TbFe10Ge2 (P4/nmm)

The starting structure is that of TmNi10Si2 (P4/nmm), with Tm replaced by Tb, Ni replaced by Fe, and Si replaced by Ge.

VASP relaxed the atoms and the lattice in PBE, with PBE PAW potentials (Fe_pv, Ge_d, Tb_3), a 520 eV cutoff, Gaussian smearing of 0.1 eV and 3×3×6 k-points along the computed cell's own vectors. The spins are collinear and spin–orbit coupling is left out, so no moment has an orbital part. An atom's moment is the part within a sphere round it, so the atoms' moments needn't add up to the cell's. In a test, such moments on V to Ni lay typically 0.2 to 0.4 μB from measured ordered moments.

Computing times, on virtual CPUs of a shared Intel Xeon server
Method | k-points | Work | Runs | Total CPU time
PBE (VASP) | 3×3×6 | 1 cell of 26 atoms, relaxed | 2 | 2.1 h
A total includes any relaxation, mostly from another method's geometry, and further runs for band edges, spin states, other properties or references, whose cells and meshes can differ.

The 4f electrons of Tb are frozen in the core, as in Tb³⁺, so no computed moment includes theirs. By Hund's rules the free ion has 9 μB, from spin and orbit together, and a crystal's field can lower that. The PBE formation energy is against the pure elements, each relaxed by the same method, and has no fitted corrections. In a test on known compounds, such values lay typically 0.05 eV per atom from measured enthalpies, and over 0.18 in one case of ten. It doesn't show whether the crystal is stable against other compounds.

Net spin moment of the 26-atom cell, without the 4f electrons of Tb: PBE gives 42.76 μB
Formation energy: PBE gives −0.135 eV/atom
Volume: PBE gives 13.17 Å³ per atom

In PBE the state given has parallel spins, and no gap or one of under 0.1 eV. Its spins started with sizes of 3 μB on Fe. The crystal was relaxed from a start with parallel spins. No other order was tried, so the true one is left open. The relaxation kept the symmetry of the atoms and their starting spins. Any distortions of under 0.02 Å were then averaged out.

The crystal is tetragonal (P4/nmm). Its 26-atom cell in JSON:
{"lattice_angstrom": [[8.3849, 0.0, 0.0], [0.0, 8.3849, 0.0], [0.0, 0.0, 4.8702]], "species": ["Fe", "Fe", "Fe", "Fe", "Fe", "Fe", "Fe", "Fe", "Fe", "Fe", "Fe", "Fe", "Fe", "Fe", "Fe", "Fe", "Fe", "Fe", "Fe", "Fe", "Ge", "Ge", "Ge", "Ge", "Tb", "Tb"], "fractional": [[0.75, 0.25, 0.0], [0.75, 0.75, 0.0], [0.25, 0.25, 0.0], [0.25, 0.75, 0.0], [0.3613, 0.5, 0.2364], [0.0, 0.1387, 0.2364], [0.0, 0.8613, 0.2364], [0.6387, 0.5, 0.2364], [0.1387, 0.0, 0.7636], [0.8613, 0.0, 0.7636], [0.5, 0.3613, 0.7636], [0.5, 0.6387, 0.7636], [0.7806, 0.5, 0.756], [0.0, 0.7194, 0.756], [0.0, 0.2806, 0.756], [0.2194, 0.5, 0.756], [0.7194, 0.0, 0.244], [0.2806, 0.0, 0.244], [0.5, 0.7806, 0.244], [0.5, 0.2194, 0.244], [0.75, 0.75, 0.5], [0.25, 0.75, 0.5], [0.75, 0.25, 0.5], [0.25, 0.25, 0.5], [0.0, 0.5, 0.2411], [0.5, 0.0, 0.7589]]}

Spin moments in μB, without the 4f electrons of Tb, in the same order of atoms:
PBE: 1.95 1.95 1.95 1.95 2.44 2.44 2.44 2.44 2.44 2.44 2.44 2.44 2.16 2.16 2.16 2.16 2.16 2.16 2.16 2.16 −0.12 −0.12 −0.12 −0.12 −0.34 −0.34